Relaxed structures: TaSn2S4Se2

Sheets with different numbers of (001) layers were taken from layered TaSn2S4Se2, stacked as in the bulk. Indices refer to the conventional cell of the ordered crystal (Cm). Each sheet stands free in vacuum, and its atoms and in-plane lattice relaxed.

A sheet of TaSn2S4Se2 (Cm), 1 layer, relaxed in rVV10:
9
Lattice="10.1598 -0.0127 0 -0.6631 3.623 0 0 0 16.2125" pbc="T T F"
S 2.157 0.395 6.427
Se 8.48 1.552 6.562
S 5.314 2.845 6.825
Sn 2.919 2.406 7.886
Sn 0.052 0.01 8.011
Ta 6.471 1.184 8.364
S 4.433 0.811 9.498
S 0.828 2.024 9.478
Se 7.332 3.214 9.806

A sheet of TaSn2S4Se2 (Cm), 2 layers, relaxed in rVV10:
18
Lattice="10.2106 0.0042 0 -0.6603 3.624 0 0 0 22.1383" pbc="T T F"
S 2.176 0.415 6.457
Se 8.537 1.584 6.525
S 5.295 2.862 6.773
Sn 2.925 2.424 7.932
Sn 0.046 0.023 7.994
Ta 6.487 1.205 8.278
S 4.488 0.84 9.508
S 0.806 2.033 9.491
Se 7.343 3.237 9.719
S 2.298 0.41 12.407
Se 8.731 1.604 12.532
S 5.473 2.895 12.706
Sn 3.073 2.43 13.866
Sn 0.215 0.035 14.02
Ta 6.679 1.095 14.213
S 4.639 0.845 15.413
S 0.99 2.038 15.482
Se 7.469 3.284 15.731
